Computed properties of Cu2Sn2AsP2Sb (C2)

This crystal was built from Zn2Sn2P3Sb (C2) by replacing Zn by Cu, then replacing 33.3% of the P by As in an ordered pattern.

Structure relaxed by r2SCAN in the program VASP. Also run on that structure: the hybrid HSE06 (VASP). Relaxed separately: the machine-learned potential PET-OMat-S.

Computing times, on virtual CPUs of a shared AMD EPYC server
Method | k-points | One run
r2SCAN (VASP) | 8×8×8 | not given
r2SCAN (GPAW) | 8×8×8 | 12 min on 8 CPUs
HSE06 (VASP) | 6×6×6 | not given
PET-OMat-S | n/a | under 1 s on 1 CPU
One run is the wall time to compute the 8-atom cell from scratch, at fixed geometry with those k-points, plus any analysis of its bands, orbitals and charges, which differs between methods. HSE06 (VASP) takes its exact exchange from every second k-point along each axis.

The formation energy's elemental references include orthorhombic P. HSE06 tends to make a metal's bands too wide and its moments too large, so a GGA is often nearer to measurement. The density of states is a broadened average over interpolated bands, and can be 20% or more from the value at the Fermi level itself. The k-mesh alone can make changes of about 3% in the density of states, so its trend here is hardly resolved.

data_Cu2Sn2AsP2Sb
_symmetry_space_group_name_H-M 'C2'
_symmetry_Int_Tables_number 5
_cell_length_a 13.001
_cell_length_b 5.64
_cell_length_c 5.676
_cell_angle_alpha 90
_cell_angle_beta 114.9
_cell_angle_gamma 90
loop_
_atom_site_label
_atom_site_fract_x
_atom_site_fract_y
_atom_site_fract_z
As1 0 0.8248 0.5
P1 0.2509 0.7735 0.2169
Cu1 0.3561 0.5012 0.1256
Sn1 0.367 0.0303 0.6088
Sb1 0 0.207 0

Formation energy (eV/atom): r2SCAN gives −0.016, PET-OMat-S gives −0.001
Volume per atom (Å³): r2SCAN gives 23.59, PET-OMat-S gives 24.27
Bulk modulus (GPa): PET-OMat-S gives 62
Density of states within 0.4 eV of E_F (states/eV per atom): r2SCAN gives 0.41, HSE06 gives 0.34

It has no band gap in r2SCAN. It has none in HSE06 either.

At 0 K, PET-OMat-S finds no imaginary vibration in a supercell of 64 atoms.